Relaxed structures: SnGeSi2O8

In SnGeSi2O8, every Sn atom was replaced by C or Zr. Each began in the structure of SnGeSi2O8, and the atoms and the lattice relaxed within its symmetry.

SnGeSi2O8 (C2), relaxed in revPBE (VASP):
{"group": "C2", "cell": {"a": 7.415, "b": 7.393, "c": 7.45, "beta": 90.03}, "sites": [["Ge", "2a", 0, 0.808, 0], ["O", "4c", 0.0573, 0.3273, 0.2786], ["O", "4c", 0.0696, 0.6788, 0.1896], ["O", "4c", 0.1779, 0.9556, 0.9333], ["O", "4c", 0.1986, 0.0364, 0.5721], ["Si", "4c", 0.192, 0.4995, 0.2396], ["Sn", "2b", 0, 0.1966, 0.5]]}

SnGeSi2O8 (C2), relaxed in PW91 (SIESTA):
{"group": "C2", "cell": {"a": 7.034, "b": 7.084, "c": 7.224, "beta": 90.01}, "sites": [["Ge", "2a", 0, 0.8241, 0], ["O", "4c", 0.0318, 0.3135, 0.2581], ["O", "4c", 0.0438, 0.6929, 0.2056], ["O", "4c", 0.1933, 0.9781, 0.95], ["O", "4c", 0.2144, 0.0117, 0.5625], ["Si", "4c", 0.1729, 0.4993, 0.2365], ["Sn", "2b", 0, 0.185, 0.5]]}

GeCSi2O8 (C2), relaxed in r2SCAN (VASP):
{"group": "C2", "cell": {"a": 6.555, "b": 6.506, "c": 6.587, "beta": 90.5}, "sites": [["C", "2b", 0, 0.1778, 0.5], ["Ge", "2a", 0, 0.8175, 0], ["O", "4c", 0.0276, 0.6882, 0.2301], ["O", "4c", 0.0402, 0.2979, 0.3308], ["O", "4c", 0.1665, 0.0509, 0.5375], ["O", "4c", 0.2119, 0.9671, 0.9444], ["Si", "4c", 0.1806, 0.4982, 0.2746]]}

GeCSi2O8 (C2), relaxed in revPBE (VASP):
{"group": "C2", "cell": {"a": 6.743, "b": 6.704, "c": 6.843, "beta": 90.14}, "sites": [["C", "2b", 0, 0.1874, 0.5], ["Ge", "2a", 0, 0.8062, 0], ["O", "4c", 0.0358, 0.6813, 0.2274], ["O", "4c", 0.051, 0.304, 0.338], ["O", "4c", 0.1606, 0.0612, 0.5451], ["O", "4c", 0.2072, 0.9583, 0.9377], ["Si", "4c", 0.1898, 0.4985, 0.2757]]}

GeCSi2O8 (C2), relaxed in PW91 (SIESTA):
{"group": "C2", "cell": {"a": 6.548, "b": 6.509, "c": 6.622, "beta": 90.4}, "sites": [["C", "2b", 0, 0.1749, 0.5], ["Ge", "2a", 0, 0.8173, 0], ["O", "4c", 0.0217, 0.6923, 0.238], ["O", "4c", 0.032, 0.2946, 0.3267], ["O", "4c", 0.1701, 0.0452, 0.5291], ["O", "4c", 0.2162, 0.9738, 0.9482], ["Si", "4c", 0.1788, 0.4981, 0.2763]]}

ZrGeSi2O8 (C2), relaxed in r2SCAN (VASP):
{"group": "C2", "cell": {"a": 7.338, "b": 7.295, "c": 7.306, "beta": 91.02}, "sites": [["Ge", "2a", 0, 0.1868, 0], ["O", "4c", 0.0511, 0.6729, 0.7229], ["O", "4c", 0.0626, 0.3196, 0.8137], ["O", "4c", 0.1796, 0.0429, 0.062], ["O", "4c", 0.2061, 0.9637, 0.4208], ["Si", "4c", 0.1829, 0.5005, 0.7663], ["Zr", "2b", 0, 0.814, 0.5]]}

ZrGeSi2O8 (C2), relaxed in PBE (GPAW):
{"group": "C2", "cell": {"a": 7.576, "b": 7.547, "c": 7.527, "beta": 91.03}, "sites": [["Ge", "2a", 0, 0.198, 0], ["O", "4c", 0.0687, 0.6668, 0.7093], ["O", "4c", 0.0707, 0.3283, 0.8193], ["O", "4c", 0.1754, 0.0536, 0.0614], ["O", "4c", 0.1907, 0.9496, 0.4083], ["Si", "4c", 0.1953, 0.5005, 0.7681], ["Zr", "2b", 0, 0.8043, 0.5]]}

ZrGeSi2O8 (C2), relaxed in revPBE (VASP):
{"group": "C2", "cell": {"a": 7.706, "b": 7.687, "c": 7.67, "beta": 90.99}, "sites": [["Ge", "2a", 0, 0.2052, 0], ["O", "4c", 0.0794, 0.3353, 0.8264], ["O", "4c", 0.0794, 0.6602, 0.702], ["O", "4c", 0.1713, 0.0621, 0.0666], ["O", "4c", 0.1832, 0.9407, 0.3993], ["Si", "4c", 0.203, 0.5004, 0.769], ["Zr", "2b", 0, 0.7972, 0.5]]}

ZrGeSi2O8 (C2), relaxed in PW91 (SIESTA):
{"group": "C2", "cell": {"a": 7.295, "b": 7.276, "c": 7.234, "beta": 91.18}, "sites": [["Ge", "2a", 0, 0.1833, 0], ["O", "4c", 0.0449, 0.6794, 0.7292], ["O", "4c", 0.0506, 0.3147, 0.8001], ["O", "4c", 0.1864, 0.0313, 0.0499], ["O", "4c", 0.2085, 0.9725, 0.4261], ["Si", "4c", 0.1778, 0.5012, 0.7667], ["Zr", "2b", 0, 0.8187, 0.5]]}
